CaSnN2 (I-42d)

The starting structure is a calculated one from the Alexandria database (agm002163032).

How was it computed?
Structure relaxed by HSE06 in the program VASP. Also run on that structure: mBJ (VASP). Relaxed separately: r2SCAN (VASP) and PBEsol (Quantum ESPRESSO).

Computing times, on virtual CPUs of a shared Intel Xeon server
Method | k-points | One run
HSE06 (VASP) | 3×3×3 | not given
PBEsol (Quantum ESPRESSO) | 6×6×6 | 3.2 min on 2 CPUs
r2SCAN (VASP) | 6×6×6 | not given
mBJ (VASP) | 6×6×6 | not given
RS-DDH (VASP) | 3×3×3 | not given
One run is the wall time to compute the 8-atom cell from scratch, at fixed geometry with those k-points, plus any analysis of its bands, orbitals and charges, which differs between methods. One run of RS-DDH (VASP) leaves out the run for its permittivity. Semilocal runs correct the energies, forces and stresses of HSE06 (VASP) for a coarse k-mesh, and a single run's time leaves them out.

The HSE06 k-mesh is coarse, which can put its gap about 0.05 eV off.

What does the calculation predict?
Property | HSE06 | r2SCAN | mBJ | PBEsol
Band gap (eV) | 2.40 | 1.70 | 2.62 | 1.30
Formation energy (eV/atom) | −0.434 | −0.586 | n/a | −0.540
Volume per atom (Å³) | 15.86 | 15.84 | n/a | 15.55
Harmonic-mean electron mass (m_e) | n/a | 0.263 | 0.380 | 0.242
Harmonic-mean hole mass (m_e) | n/a | 0.79 | 1.71 | 0.68
Highest TO phonon at Γ (cm⁻¹) | 686 | 666 | n/a | 647

In HSE06 the gap is direct; the valence edge is mainly N p; the conduction edge is mainly N s and N p. The machine-learned potential MACE-MPA-0 has no result, as it relaxes the parent to another structure.

What is known of its stability?
At 0 K, HSE06 finds no imaginary vibration at the zone centre, though PBEsol finds it unstable against strain.

Where are the atoms?
{"space_group": "I-42d (No. 122)", "abc_angstrom": [5.606, 5.606, 8.074], "angles": [90, 90, 90], "sites": [["N", "8d", 0.25, 0.2016, 0.375], ["Ca", "4a", 0, 0, 0], ["Sn", "4b", 0, 0, 0.5]]}

Ca has 4 N at 2.40 Å; Sn has 4 N at 2.06 Å.